Relaxed structures: PtReSe4

Hydrostatic pressure was applied to PtReSe4. The atoms and the lattice relaxed at each pressure.

PtReSe4 (P3m1), at 1.5 GPa, spin-polarized, relaxed in rev-vdW-DF2 (VASP):
{"group": "P3m1", "cell": {"a": 3.602, "c": 11.141}, "sites": [["Pt", "1c", "2/3", "1/3", 0.1253], ["Re", "1b", "1/3", "2/3", 0.6252], ["Se", "1a", 0, 0, 0.4928], ["Se", "1a", 0, 0, 0.9998], ["Se", "1b", "1/3", "2/3", 0.2497], ["Se", "1c", "2/3", "1/3", 0.7572]]}

PtReSe4 (P3m1), at 3 GPa, spin-polarized, relaxed in rev-vdW-DF2 (VASP):
{"group": "P3m1", "cell": {"a": 3.583, "c": 10.972}, "sites": [["Pt", "1c", "2/3", "1/3", 0.1255], ["Re", "1b", "1/3", "2/3", 0.6251], ["Se", "1a", 0, 0, 0.4902], ["Se", "1a", 0, 0, 0.9974], ["Se", "1b", "1/3", "2/3", 0.2522], ["Se", "1c", "2/3", "1/3", 0.7596]]}

PtReSe4 (P3m1), at 4.5 GPa, spin-polarized, relaxed in rev-vdW-DF2 (VASP):
{"group": "P3m1", "cell": {"a": 3.564, "c": 10.858}, "sites": [["Pt", "1c", "2/3", "1/3", 0.1256], ["Re", "1b", "1/3", "2/3", 0.6251], ["Se", "1a", 0, 0, 0.4881], ["Se", "1a", 0, 0, 0.9956], ["Se", "1b", "1/3", "2/3", 0.254], ["Se", "1c", "2/3", "1/3", 0.7616]]}
